Crystal record: Ta2CO (P4/mmm)

Ta2CO was built from ZrC (Fm-3m) by replacing 50% of the C by O in an ordered pattern, then replacing Zr by Ta.

Our DFT code relaxed the cell in r2SCAN, with our DFT code's soft PAW datasets, plane waves to 500 eV, Gaussian smearing of 0.1 eV. A copy was also relaxed with the hybrid HSE06 (our DFT code), PBEsol (our DFT code) and the machine-learned potential MACE-MPA-0.

Computing times, on virtual CPUs of a shared AMD EPYC server
Method | k-points | One run
r2SCAN (our DFT code) | 11×11×8 | 20 s on 1 CPU
r2SCAN (VASP) | 11×11×8 | not given
PBEsol (our DFT code) | 11×11×8 | 17 s on 1 CPU
r2SCAN+SOC (VASP) | 11×11×8 | not given
r2SCAN-L (VASP) | 11×11×8 | not given
r2SCAN+rVV10 (VASP) | 11×11×8 | not given
HSE06 (our DFT code) | 9×9×7 | 24 s on 2 CPUs
HSE06 (VASP) | 10×10×8 | not given
RPA@PBEsol (VASP) | n/a | not given
MACE-MPA-0 | n/a | under 1 s on 1 CPU
One run is the wall time to compute the 4-atom cell from scratch, at fixed geometry with those k-points, plus any analysis of its bands, orbitals and charges, which differs between methods. HSE06 (VASP) takes its exact exchange from every second k-point along each axis. The RPA's time for a cell covers about twenty starts of its program, on the primitive cell and several k-meshes, which count as one run.

A machine-learned potential finds that this structure, once disturbed, distorts and gains at least 140 meV per atom. The formation energy's elemental references include diamond-cubic C. The Fermi velocity is from interpolated bands, which at times puts it 10 to 20% too low. HSE06 tends to make a metal's bands too wide and its moments too large, so a GGA is often nearer to measurement. The density of states is a broadened average over interpolated bands, and can be 20% or more from the value at the Fermi level itself.

Property | Method and value
Formation energy (eV/atom) | r2SCAN gives −0.907, HSE06 gives −0.842, PBEsol gives −0.900
Volume per atom (Å³) | r2SCAN gives 11.01, HSE06 gives 10.89, PBEsol gives 10.87, MACE-MPA-0 gives 11.17
Bulk modulus (GPa) | PBEsol gives 303, MACE-MPA-0 gives 408
Density of states at E_F (states/eV per atom) | r2SCAN gives 0.45, HSE06 gives 0.34, PBEsol gives 0.47
Highest phonon at Γ (cm⁻¹) | r2SCAN gives 519, PBEsol gives 538, MACE-MPA-0 gives 449
Mean Fermi velocity (10⁵ m/s) | r2SCAN gives 6.5, HSE06 gives 7.8, PBEsol gives 6.4

It has no band gap in r2SCAN, and the states at the Fermi level are mainly Ta d. It has none in HSE06 either.

At 0 K, r2SCAN finds it unstable, with imaginary vibration at the zone centre (down to 191i cm⁻¹). The RPA's numerical error is about 5 meV per atom in a crystal with a clear gap and 15 in one without (40 in a magnetic metal), or at times three times that, so it doesn't resolve smaller differences. In RPA@PBEsol (VASP), at the r2SCAN geometry and so with some strain energy, this crystal's formation energy from the elements is −0.901 eV/atom.

The crystal is tetragonal (P4/mmm). Its primitive cell in fractional coordinates:
a, b, c = 3.154, 3.154, 4.427 Å; α, β, γ = 90°, 90°, 90°
C 0 0 0.5
O 0.5 0.5 0
Ta 0 0 0
Ta 0.5 0.5 0.5